Relaxed structures: ScVO4

In ScVO4, every Sc atom was replaced by Al, Ga or In. Each began in the structure of ScVO4, and the atoms and the lattice relaxed within its symmetry.

ScVO4 (I41/a), relaxed in vdW-DF3-opt1 (Quantum ESPRESSO):
{"group": "I4_1/a", "origin": 2, "cell": {"a": 4.847, "c": 10.56}, "sites": [["O", "16f", 0.1625, 0.4878, 0.7919], ["Sc", "4b", 0, 0.25, 0.625], ["V", "4a", 0, 0.25, 0.125]]}

GaVO4 (I41/a), relaxed in PBEsol (our DFT code) (doubtful: two programs disagree under PBEsol):
{"group": "I4_1/a", "origin": 2, "cell": {"a": 4.364, "c": 15.471}, "sites": [["Ga", "4b", 0, 0.25, 0.625], ["O", "16f", 0.2309, 0.0082, 0.1837], ["V", "4a", 0, 0.25, 0.125]]}

GaVO4 (I41/a), relaxed in r2SCAN+D3(BJ) (our DFT code) (doubtful: it relaxed to a cell whose proportions differ from the given one's by over 8%):
{"group": "I4_1/a", "origin": 2, "cell": {"a": 4.427, "c": 13.835}, "sites": [["Ga", "4b", 0, 0.25, 0.625], ["O", "16f", 0.226, 0.0023, 0.1877], ["V", "4a", 0, 0.25, 0.125]]}

GaVO4 (I41/a), relaxed in HSE06 (our DFT code) (doubtful: it relaxed to a cell whose proportions differ from the given one's by over 8%):
{"group": "I4_1/a", "origin": 2, "cell": {"a": 4.345, "c": 16.877}, "sites": [["Ga", "4b", 0, 0.25, 0.625], ["O", "16f", 0.233, 0.0124, 0.1784], ["V", "4a", 0, 0.25, 0.125]]}

GaVO4 (I41/a), relaxed in HISS (our DFT code):
{"group": "I4_1/a", "origin": 2, "cell": {"a": 4.339, "c": 16.005}, "sites": [["Ga", "4b", 0, 0.25, 0.625], ["O", "16f", 0.232, 0.011, 0.1801], ["V", "4a", 0, 0.25, 0.125]]}

InVO4 (I41/a), relaxed in r2SCAN (our DFT code):
{"group": "I4_1/a", "origin": 2, "cell": {"a": 4.898, "c": 10.948}, "sites": [["In", "4b", 0, 0.25, 0.625], ["O", "16f", 0.161, 0.4928, 0.7945], ["V", "4a", 0, 0.25, 0.125]]}

InVO4 (I41/a), relaxed in vdW-DF3-opt1 (Quantum ESPRESSO):
{"group": "I4_1/a", "origin": 2, "cell": {"a": 4.903, "c": 10.911}, "sites": [["In", "4b", 0, 0.25, 0.625], ["O", "16f", 0.1616, 0.4926, 0.7935], ["V", "4a", 0, 0.25, 0.125]]}

InVO4 (I41/a), relaxed in r2SCAN+D3(BJ) (our DFT code):
{"group": "I4_1/a", "origin": 2, "cell": {"a": 4.889, "c": 10.885}, "sites": [["In", "4b", 0, 0.25, 0.625], ["O", "16f", 0.1611, 0.4928, 0.7939], ["V", "4a", 0, 0.25, 0.125]]}

InVO4 (I41/a), relaxed in HISS (our DFT code):
{"group": "I4_1/a", "origin": 2, "cell": {"a": 4.84, "c": 11.001}, "sites": [["In", "4b", 0, 0.25, 0.625], ["O", "16f", 0.1624, 0.4936, 0.7968], ["V", "4a", 0, 0.25, 0.125]]}

InVO4 (I41/a), relaxed in LDA (CP2K):
{"group": "I4_1/a", "origin": 2, "cell": {"a": 4.872, "c": 10.778}, "sites": [["In", "4b", 0, 0.25, 0.625], ["O", "16f", 0.1609, 0.4932, 0.7927], ["V", "4a", 0, 0.25, 0.125]]}

InVO4 (I41/a), held on the lattice of ScVO4, relaxed in r2SCAN (our DFT code):
{"group": "I4_1/a", "origin": 2, "cell": {"a": 4.851, "c": 10.619}, "sites": [["In", "4b", 0, 0.25, 0.625], ["O", "16f", 0.1621, 0.4932, 0.7917], ["V", "4a", 0, 0.25, 0.125]]}

InVO4 (I41/a), held on the lattice of ScVO4, relaxed in vdW-DF3-opt1 (Quantum ESPRESSO):
{"group": "I4_1/a", "origin": 2, "cell": {"a": 4.846, "c": 10.561}, "sites": [["In", "4b", 0, 0.25, 0.625], ["O", "16f", 0.1639, 0.4934, 0.7905], ["V", "4a", 0, 0.25, 0.125]]}

InVO4 (I41/a), held on the lattice of ScVO4, relaxed in r2SCAN+D3(BJ) (our DFT code):
{"group": "I4_1/a", "origin": 2, "cell": {"a": 4.839, "c": 10.569}, "sites": [["In", "4b", 0, 0.25, 0.625], ["O", "16f", 0.1627, 0.4934, 0.7913], ["V", "4a", 0, 0.25, 0.125]]}

InVO4 (I41/a), held on the lattice of ScVO4, relaxed in HSE06 (our DFT code):
{"group": "I4_1/a", "origin": 2, "cell": {"a": 4.837, "c": 10.646}, "sites": [["In", "4b", 0, 0.25, 0.625], ["O", "16f", 0.1604, 0.4934, 0.7929], ["V", "4a", 0, 0.25, 0.125]]}

InVO4 (I41/a), held on the lattice of ScVO4, relaxed in HISS (our DFT code):
{"group": "I4_1/a", "origin": 2, "cell": {"a": 4.822, "c": 10.592}, "sites": [["In", "4b", 0, 0.25, 0.625], ["O", "16f", 0.1602, 0.4936, 0.7933], ["V", "4a", 0, 0.25, 0.125]]}

InVO4 (I41/a), held on the lattice of ScVO4, relaxed in LDA (CP2K):
{"group": "I4_1/a", "origin": 2, "cell": {"a": 4.797, "c": 10.403}, "sites": [["In", "4b", 0, 0.25, 0.625], ["O", "16f", 0.1658, 0.4951, 0.7893], ["V", "4a", 0, 0.25, 0.125]]}
